Crystal record: Y2Co8SiGe (Immm)

This crystal was modelled from YNi4Si (Cmmm) by replacing 50% of the Si by Ge in an ordered pattern, then replacing Ni by Co.

Structure relaxed by r2SCAN in the program VASP. Also run on that structure: MVS (VASP). Relaxed separately: PBEsol (VASP) and the machine-learned potential PET-OMat-S.

Computing times, on virtual CPUs of a shared Intel Xeon server
Method | k-points | One run
r2SCAN (VASP) | 7×7×7 | not given
r2SCAN (GPAW) | 7×7×7 | 23 min on 8 CPUs
PBEsol (VASP) | 7×7×7 | not given
MVS (VASP) | 7×7×7 | not given
PET-OMat-S | n/a | under 1 s on 1 CPU
PBEsol+DMFT (w2dynamics) | 8×8×8 | not given
One run is the wall time to compute the 12-atom cell from scratch, at fixed geometry with those k-points, plus any analysis of its bands, orbitals and charges, which differs between methods. DMFT's k-points and times are for primitive cells, which can have fewer atoms, and one run covers its bands and all the iterations of its loop.

r2SCAN tends to overstate a metal's moments. MVS is the meta-GGA “made very simple”, a forerunner of SCAN. The density of states is a broadened average over interpolated bands, and can be 20% or more from the value at the Fermi level itself. The spins were started parallel, and another order may lie lower.

Method | Formation energy (eV/atom) | Spin moment per atom (μB) | Volume per atom (Å³) | Density of states within 0.4 eV of E_F (states/eV per atom)
r2SCAN | −0.274 | 1.05 | 14.08 | 0.94
PBEsol | −0.334 | 0.52 | 13.17 | 1.44
PET-OMat-S | −0.305 | n/a | 13.76 | n/a
MVS | n/a | 1.11 | n/a | 1.23

It has no band gap in r2SCAN, and the states at the Fermi level are mainly Co d. Dynamical mean-field theory (PBEsol+DMFT in w2dynamics; U = 7.3 eV and J = 0.88 eV on Co d) describes the paramagnet at 600 K. Such results depend on U and J. The paramagnet is a Fermi liquid. It has a mass enhancement of 2.2 and no large unscreened d moment.

At 0 K, PET-OMat-S finds a vibration that is very soft or unstable.

data_Y2Co8SiGe
_symmetry_space_group_name_H-M 'Immm'
_symmetry_Int_Tables_number 71
_cell_length_a 4.888
_cell_length_b 7.911
_cell_length_c 8.74
_cell_angle_alpha 90
_cell_angle_beta 90
_cell_angle_gamma 90
loop_
_atom_site_label
_atom_site_fract_x
_atom_site_fract_y
_atom_site_fract_z
Ge1 0 0 0.5
Si1 0.5 0 0
Co1 0.2503 0 0.2469
Co2 0 0.2533 0.3345
Y1 0 0.249 0